Computed properties of CdSc4C2S (P-6m2)

This crystal was built from MgSc4C2S (P-6m2) by replacing Mg by Cd.

PBEsol: plane-wave DFT, gave the structure
PET-OMat-S: machine-learned potential, relaxed for itself

Computing times, on virtual CPUs of a shared AMD EPYC server
Method | k-points | One run
PBEsol | 12×12×3 | 28 s on 1 CPU
r2SCAN | 12×12×3 | 46 s on 1 CPU
HSE06 | 10×10×3 | 70 s on 4 CPUs
PET-OMat-S | n/a | under 1 s on 1 CPU
One run is the wall time to compute the 8-atom cell from scratch, at fixed geometry with those k-points, plus any analysis of its bands, orbitals and charges, which differs between methods.

The formation energy's elemental references include diamond-cubic C and the S8 molecule. The resistivity is only the part that phonons cause in a perfect, ordered crystal, by the Boltzmann equation with harmonic phonons and no thermal expansion. In tests, half of 74 compounds measured 1.1 to 2 times r2SCAN's value, or 1.2 to 2.1 times PBEsol's, in part from their defects. A quarter measured more, carbides often several times as much, and a few about a third less than was computed. With a mean free path under about 3 nm a real metal's resistivity begins to saturate. That is left out, and may be why PBEsol puts titanium's and vanadium's about 25% high. The mean over directions is the inverse of the mean conductivity, and is near a polycrystal's value.

Hexagonal, P-6m2 (No. 187), with a = 3.352 Å, c = 13.626 Å
C 2h (1/3, 2/3, 0.2798)
Cd 1e (2/3, 1/3, 0)
S 1b (0, 0, 1/2)
Sc 2i (2/3, 1/3, 0.3725), 2g (0, 0, 0.1941)

At 0 K, PBEsol finds no imaginary vibration in a supercell of 400 atoms, though r2SCAN in a DFT program finds an imaginary vibration in a supercell of 256 atoms, which may only come from too few k-points.

Formation energy (eV/atom): PBEsol gives −0.927, PET-OMat-S gives −0.905
Volume per atom (Å³): PBEsol gives 16.57, PET-OMat-S gives 17.17
Resistivity from phonons at 300 K (mean over directions), in μΩ cm: PBEsol gives 92.8
Bulk modulus (GPa): PBEsol gives 94, PET-OMat-S gives 78

It has no band gap in PBEsol, and the states at the Fermi level are mainly Sc d. It has none in HSE06 either.